Relaxed structures: HAlO2

One point defect at a time was put into HAlO2: H vacancy; O vacancy (site 2 of 2); H interstitial. The perfect cell has 32 atoms. Its lattice was held, and the atoms relaxed.

A neutral H vacancy in HAlO2 (Pmn21), 32-atom cell, spin-polarized, relaxed in PBEsol (VASP):
31
Lattice="0 4.1858 4.7032 0 -4.1858 4.7032 5.6813 -4.1858 0" pbc="T T T"
O 0.003 -0.031 1.634
H 5.68 -5.096 2.266
Al 4.258 -3.073 2.309
H 2.842 -0.91 2.266
O 0.013 -2.065 3.029
O 2.828 -2.065 3.029
O 5.667 -2.054 3.026
O 1.42 -4.164 3.99
O 4.261 -4.154 3.981
O 1.42 0.012 3.964
O 4.261 0.032 3.981
H 1.42 -3.271 4.629
H 4.26 -3.266 4.613
H 4.262 0.92 4.613
Al 2.85 -5.301 4.653
Al 0.013 -1.089 4.676
Al 2.828 -1.089 4.676
Al 5.672 -1.115 4.653
O 4.265 -6.304 5.379
O 1.42 -2.127 5.397
O 4.257 -2.118 5.379
O 1.42 2.056 5.377
O 2.838 -4.216 6.337
O 5.674 -4.215 6.339
O 2.848 -0.029 6.339
H 5.659 -5.109 6.972
Al 4.264 -3.073 7.012
H 2.863 -0.923 6.972
Al 1.42 1.079 7.001
Al 1.42 -3.069 7.069
O 2.855 -2.054 7.729

A neutral O vacancy (site 2 of 2) in HAlO2 (Pmn21), 32-atom cell, relaxed in PBEsol (VASP):
31
Lattice="0 4.1858 4.7032 0 -4.1858 4.7032 5.6813 -4.1858 0" pbc="T T T"
H 0 0.067 1.612
Al 1.393 -3.067 2.348
Al 4.243 -3.083 2.345
H 2.834 -0.919 2.295
O 0 2.056 3.046
O 0 -2.155 3.09
O 2.837 -2.088 3.066
O 1.411 -4.212 4.028
O 4.259 -4.191 3.989
O 1.422 -0.006 3.989
O 4.27 -0.026 4.028
H 1.404 -3.323 4.644
H 4.27 -3.336 4.627
Al 0 -1.171 4.618
H 1.412 0.85 4.627
H 4.277 0.863 4.644
Al 2.837 -5.331 4.7
Al 2.844 -1.145 4.7
Al 0 2.989 4.655
O 4.259 -6.339 5.413
O 1.423 -2.153 5.413
O 4.271 -2.137 5.418
O 1.41 2.049 5.418
O 0 -0.053 6.326
O 2.832 -4.231 6.364
O 2.849 -0.045 6.364
H 0 -0.908 6.933
Al 1.439 -3.083 7.048
H 2.848 -0.919 6.998
Al 4.288 -3.067 7.051
O 2.844 -2.088 7.769

A neutral H interstitial in HAlO2 (Pmn21), 32-atom cell, spin-polarized, relaxed in PBEsol (VASP):
33
Lattice="0 4.1858 4.7032 0 -4.1858 4.7032 5.6813 -4.1858 0" pbc="T T T"
O 0.03 -0.01 1.527
H 0.048 -0.858 2.154
H 2.812 -0.906 2.189
Al 4.218 -3.097 2.262
O 0.003 -2.102 3.004
O 2.803 -2.076 2.953
O 5.632 -2.076 2.953
O 1.39 -4.169 3.906
O 4.218 -4.162 3.945
O 1.365 0.016 3.906
O 4.218 0.017 3.923
H 1.382 -3.291 4.533
H 1.372 0.895 4.533
Al 2.797 -5.304 4.607
Al 5.639 -5.304 4.607
H 4.218 -3.241 4.584
Al 2.788 -1.119 4.567
Al 5.648 -1.119 4.567
H 4.218 0.914 4.564
O 4.218 -6.334 5.32
O 1.39 -2.12 5.315
O 4.218 -2.142 5.281
O 1.364 2.066 5.315
O 2.724 -0.01 6.23
O 2.811 -4.212 6.267
O 5.625 -4.212 6.267
H 5.624 -5.092 6.892
Al 1.387 -3.066 6.941
H 2.707 -0.858 6.857
Al 1.368 1.12 6.941
Al 4.218 -3.062 6.968
H 4.218 -1.071 6.988
O 2.751 -2.102 7.707
